Monoclinic TiRu3O8 from first principles

The starting structure is that of RuO2 (P4_2/mnm), with 1/4 of the Ru replaced by Ti in one ordered arrangement.

Method
We optimised the atoms and lattice with plane-wave PBEsol, keeping the symmetry. We then ran r2SCAN+D3(BJ) on the result. For comparison we relaxed it with the machine-learned potential SevenNet-l3i5.

Computing times, on virtual CPUs of a shared Intel Xeon (Granite Rapids) server
Method | k-points | One run
PBEsol | 7×10×4 | 2.7 min on 1 CPU
r2SCAN+D3(BJ) | 7×10×4 | 5.2 min on 1 CPU
SevenNet-l3i5 | n/a | 1.1 s on 1 CPU
One run is the wall time to compute the 12-atom cell from scratch, at fixed geometry with those k-points, plus any analysis of its bands, orbitals and charges, which differs between methods.

The density of states is a broadened average over interpolated bands, and can be 20% or more from the value at the Fermi level itself.

Structure
data_TiRu3O8
_symmetry_space_group_name_H-M 'P2/m'
_symmetry_Int_Tables_number 10
_cell_length_a 4.525
_cell_length_b 3.051
_cell_length_c 8.99
_cell_angle_alpha 90
_cell_angle_beta 90.01
_cell_angle_gamma 90
loop_
_atom_site_label
_atom_site_fract_x
_atom_site_fract_y
_atom_site_fract_z
O1 0.1894 0.5 0.1542
O2 0.6916 0 0.0987
O3 0.1921 0.5 0.6499
O4 0.3075 0 0.4018
Ti1 0.5 0.5 0
Ru1 0.0015 0 0.2545
Ru2 0.5 0.5 0.5

Properties
Property | Method and value
Formation energy (eV/atom) | PBEsol gives −1.571, SevenNet-l3i5 gives −1.479
Volume per atom (Å³) | PBEsol gives 10.34, SevenNet-l3i5 gives 10.74
Bulk modulus (GPa) | SevenNet-l3i5 gives 234
Density of states within 0.4 eV of E_F (states/eV per atom) | PBEsol gives 0.60, r2SCAN+D3(BJ) gives 0.53
Highest phonon at Γ (cm⁻¹) | PBEsol gives 743, SevenNet-l3i5 gives 664

It has no band gap in PBEsol, and the states at the Fermi level are mainly Ru d and O p.

Stability
At 0 K, PBEsol finds it unstable, with imaginary vibration at the zone centre (down to 111i cm⁻¹).